Relaxed structures: Ag4Co3IrTe8

In Ag4Co3IrTe8, every Ag atom was replaced by Li, Na, Cu or Au. Each began in the structure of Ag4Co3IrTe8, and the atoms and the lattice relaxed within its symmetry.

Ag4Co3IrTe8 (R-3m), unstable to distortion according to a learned potential, relaxed in r2SCAN+rVV10:
{"group": "R-3m", "cell": {"a": 7.66, "c": 23.825}, "sites": [["Ag", "3a", 0, 0, 0], ["Ag", "9e", 0, 0.5, 0], ["Co", "9d", 0, 0.5, 0.5], ["Ir", "3b", 0, 0, 0.5], ["Te", "6c", 0, 0, 0.1119], ["Te", "18h", 0.0092, 0.5046, 0.8887]]}

Li4Co3IrTe8 (R-3m), unstable to distortion according to a learned potential, relaxed in PBEsol:
{"group": "R-3m", "cell": {"a": 7.658, "c": 23.855}, "sites": [["Co", "9e", 0, 0.5, 0], ["Ir", "3a", 0, 0, 0], ["Li", "3b", 0, 0, 0.5], ["Li", "9d", 0, 0.5, 0.5], ["Te", "6c", 0, 0, 0.3873], ["Te", "18h", 0.0108, 0.5054, 0.3882]]}

Li4Co3IrTe8 (R-3m), unstable to distortion according to a learned potential, relaxed in r2SCAN+rVV10:
{"group": "R-3m", "cell": {"a": 7.76, "c": 23.797}, "sites": [["Co", "9e", 0, 0.5, 0], ["Ir", "3a", 0, 0, 0], ["Li", "3b", 0, 0, 0.5], ["Li", "9d", 0, 0.5, 0.5], ["Te", "6c", 0, 0, 0.3882], ["Te", "18h", 0.0082, 0.5041, 0.3888]]}

Na4Co3IrTe8 (R-3m), unstable to distortion according to a learned potential, relaxed in PBEsol:
{"group": "R-3m", "cell": {"a": 7.69, "c": 25.831}, "sites": [["Co", "9e", 0, 0.5, 0], ["Ir", "3a", 0, 0, 0], ["Na", "3b", 0, 0, 0.5], ["Na", "9d", 0, 0.5, 0.5], ["Te", "6c", 0, 0, 0.3825], ["Te", "18h", 0.0108, 0.5054, 0.3835]]}

Na4Co3IrTe8 (R-3m), unstable to distortion according to a learned potential, relaxed in r2SCAN+rVV10:
{"group": "R-3m", "cell": {"a": 7.772, "c": 25.698}, "sites": [["Co", "9d", 0, 0.5, 0.5], ["Ir", "3b", 0, 0, 0.5], ["Na", "3a", 0, 0, 0], ["Na", "9e", 0, 0.5, 0], ["Te", "6c", 0, 0, 0.1163], ["Te", "18h", 0.0084, 0.5042, 0.8845]]}

Cu4Co3IrTe8 (R-3m), unstable to distortion according to a learned potential, relaxed in PBEsol:
{"group": "R-3m", "cell": {"a": 7.634, "c": 22.409}, "sites": [["Co", "9e", 0, 0.5, 0], ["Cu", "3b", 0, 0, 0.5], ["Cu", "9d", 0, 0.5, 0.5], ["Ir", "3a", 0, 0, 0], ["Te", "6c", 0, 0, 0.3907], ["Te", "18h", 0.011, 0.5055, 0.3912]]}

Cu4Co3IrTe8 (R-3m), unstable to distortion according to a learned potential, relaxed in r2SCAN+rVV10:
{"group": "R-3m", "cell": {"a": 7.692, "c": 22.52}, "sites": [["Co", "9d", 0, 0.5, 0.5], ["Cu", "3a", 0, 0, 0], ["Cu", "9e", 0, 0.5, 0], ["Ir", "3b", 0, 0, 0.5], ["Te", "6c", 0, 0, 0.1086], ["Te", "18h", 0.0089, 0.5044, 0.8918]]}

Au4Co3IrTe8 (R-3m), unstable to distortion according to a learned potential, relaxed in PBEsol:
{"group": "R-3m", "cell": {"a": 7.633, "c": 23.2}, "sites": [["Au", "3b", 0, 0, 0.5], ["Au", "9d", 0, 0.5, 0.5], ["Co", "9e", 0, 0.5, 0], ["Ir", "3a", 0, 0, 0], ["Te", "6c", 0, 0, 0.3883], ["Te", "18h", 0.0113, 0.5057, 0.3887]]}

Au4Co3IrTe8 (R-3m), unstable to distortion according to a learned potential, relaxed in r2SCAN+rVV10:
{"group": "R-3m", "cell": {"a": 7.678, "c": 23.306}, "sites": [["Au", "3b", 0, 0, 0.5], ["Au", "9d", 0, 0.5, 0.5], ["Co", "9e", 0, 0.5, 0], ["Ir", "3a", 0, 0, 0], ["Te", "6c", 0, 0, 0.3889], ["Te", "18h", 0.0093, 0.5047, 0.3893]]}

Na4Co3IrTe8 (R-3m), held on the lattice of Ag4Co3IrTe8, relaxed in r2SCAN:
{"group": "R-3m", "cell": {"a": 7.727, "c": 23.861}, "sites": [["Co", "9e", 0, 0.5, 0], ["Ir", "3a", 0, 0, 0], ["Na", "3b", 0, 0, 0.5], ["Na", "9d", 0, 0.5, 0.5], ["Te", "6c", 0, 0, 0.3854], ["Te", "18h", 0.0102, 0.5051, 0.3859]]}

Na4Co3IrTe8 (R-3m), held on the lattice of Ag4Co3IrTe8, relaxed in PBEsol:
{"group": "R-3m", "cell": {"a": 7.596, "c": 23.685}, "sites": [["Co", "9e", 0, 0.5, 0], ["Ir", "3a", 0, 0, 0], ["Na", "3b", 0, 0, 0.5], ["Na", "9d", 0, 0.5, 0.5], ["Te", "6c", 0, 0, 0.3849], ["Te", "18h", 0.0128, 0.5064, 0.3857]]}

Na4Co3IrTe8 (R-3m), held on the lattice of Ag4Co3IrTe8, relaxed in r2SCAN+rVV10:
{"group": "R-3m", "cell": {"a": 7.659, "c": 23.827}, "sites": [["Co", "9e", 0, 0.5, 0], ["Ir", "3a", 0, 0, 0], ["Na", "3b", 0, 0, 0.5], ["Na", "9d", 0, 0.5, 0.5], ["Te", "6c", 0, 0, 0.3856], ["Te", "18h", 0.0107, 0.5053, 0.3863]]}
